Computed properties of YFeTe3 (Pm-3m)

YFeTe3 was modelled from LaFeS3 (Pm-3m; itself made from LaFeO3 by substitution) by replacing S by Te, then replacing La by Y.

Method
GPAW relaxed the cell in PBE, with GPAW's PBE PAW data sets, plane waves to 550 eV, Gaussian smearing of 0.1 eV. A copy was also relaxed with the machine-learned potential PET-OMat-S and LDA (VASP).

Computing times, on virtual CPUs of a shared server
Method | k-points | One run
PBE (GPAW) | 7×7×7 | 56 s on 2 CPUs
LDA (VASP) | 7×7×7 | not given
PET-OMat-S | n/a | under 1 s on 1 CPU
One run is the wall time to compute the 5-atom cell from scratch, at fixed geometry with those k-points, plus any analysis of its bands, orbitals and charges, which differs between methods.

A machine-learned potential finds that this structure, once disturbed, distorts and gains at least 401 meV per atom. The density of states is a broadened average over interpolated bands, and can be 20% or more from the value at the Fermi level itself. In a related crystal, the spin moment per atom still moved on a denser k-mesh. Bulk YFeTe3 was computed with parallel spins. At its relaxed geometry under PBE, one antiparallel start ends about 50 meV per magnetic atom higher, and no other order was tried.

Properties
Property | Method and value
Formation energy (eV/atom) | PBE gives −0.133, PET-OMat-S gives −0.144
Spin moment per atom (μB) | PBE gives 0.53, LDA gives 0.30
Volume per atom (Å³) | PBE gives 27.46, PET-OMat-S gives 27.49
Density of states at E_F (states/eV per atom) | PBE gives 1.37, LDA gives 1.39

It has no band gap in PBE, and the states at the Fermi level are mainly Fe d.

Stability
At 0 K, PET-OMat-S finds it unstable, with imaginary vibration at the zone centre (down to 120i cm⁻¹).

Structure
The crystal is cubic (Pm-3m). Its primitive cell in JSON:
{"lattice_angstrom": [[5.1592, 0.0, 0.0], [0.0, 5.1592, 0.0], [0.0, 0.0, 5.1592]], "species": ["Te", "Te", "Te", "Fe", "Y"], "fractional": [[0.5, 0.5, 0.0], [0.5, 0.0, 0.5], [0.0, 0.5, 0.5], [0.5, 0.5, 0.5], [0.0, 0.0, 0.0]]}